Magnetic moments of Dy5Eu3CoGa3 (P63mc)

The starting structure is that of Dy8CoIn3 (P63mc), with the Dy on one of its sites replaced by Eu, and In replaced by Ga.

Method
VASP relaxed the atoms and the lattice in PBE+U, with PBE PAW potentials (Co, Ga_d, Eu, Dy_3), a 520 eV cutoff, Gaussian smearing of 0.1 eV, U = 6 eV on Eu f and 3×3×4 k-points along the computed cell's own vectors. The spins are collinear and spin–orbit coupling is left out, so no moment has an orbital part. An atom's moment is the part within a sphere round it, so the atoms' moments needn't add up to the cell's. In a test, a search of spin orders like the one below ended with antiparallel spins for three in four known antiferromagnets, and with parallel ones for seven in eight ferromagnets.

Computing times, on virtual CPUs of a shared Intel Xeon server
Method | k-points | Work | Runs | Total CPU time
PBE+U (VASP) | 3×3×4 | 1 cell of 24 atoms, relaxed | 5 | 44 h
A total includes any relaxation, mostly from another method's geometry, and further runs for band edges, spin states, other properties or references, whose cells and meshes can differ.

The 4f electrons of Dy are frozen in the core, as in Dy³⁺, so no computed moment includes theirs. By Hund's rules the free ion has 10 μB, from spin and orbit together, and a crystal's field can lower that. The PBE+U formation energy is against the pure elements, each relaxed by the same method, and has no fitted corrections. In a test on known compounds, such values lay typically 0.05 eV per atom from measured enthalpies, and over 0.18 in one case of ten. It doesn't show whether the crystal is stable against other compounds.

Results
Net spin moment of the 24-atom cell, without the 4f electrons of Dy: PBE+U gives 44.44 μB
Formation energy: PBE+U gives −0.234 eV/atom
Volume: PBE+U gives 26.87 Å³ per atom

In PBE+U the state given has antiparallel spins that don't cancel, and no gap or one of under 0.1 eV. Its spins started with sizes of 2.5 μB on Co and 7 μB on Eu. The crystal was first relaxed from a start with the spin of Eu opposed to those of the 3d metals, and two other patterns of signs were then tried at that geometry. The first state is the one given. The nearest other had antiparallel spins that cancel, and lay within 1 meV per atom of Eu of it, above or below. So small a difference leaves the true order open. The relaxation kept the symmetry of the atoms and their starting spins. Any distortions of under 0.02 Å were then averaged out.

Structure
The crystal is hexagonal (P63mc). Its 24-atom cell in POSCAR format:
Dy5Eu3CoGa3
1.0
10.2533 0 0
-5.1267 8.8796 0
0 0 7.0827
Co Ga Eu Dy
2 6 6 10
Direct
0.3333 0.6667 0.7979
0.6667 0.3333 0.2979
0.66 0.83 0.2621
0.17 0.83 0.2621
0.17 0.34 0.2621
0.34 0.17 0.7621
0.83 0.17 0.7621
0.83 0.66 0.7621
0.3429 0.1715 0.2118
0.8285 0.1715 0.2118
0.8285 0.6571 0.2118
0.6571 0.8285 0.7118
0.1715 0.8285 0.7118
0.1715 0.3429 0.7118
0.0813 0.5406 0.0219
0.4594 0.5406 0.0219
0.4594 0.9187 0.0219
0.9187 0.4594 0.5219
0.5406 0.4594 0.5219
0.5406 0.0813 0.5219
0.3333 0.6667 0.4001
0.6667 0.3333 0.9001
0 0 0.9865
0 0 0.4865

Spin moments in μB, without the 4f electrons of Dy, in the same order of atoms:
PBE+U: −0.24 −0.24 0.00 0.00 0.00 0.00 0.00 0.00 6.76 6.76 6.76 6.76 6.76 6.76 0.14 0.14 0.14 0.14 0.14 0.14 0.03 0.03 0.08 0.08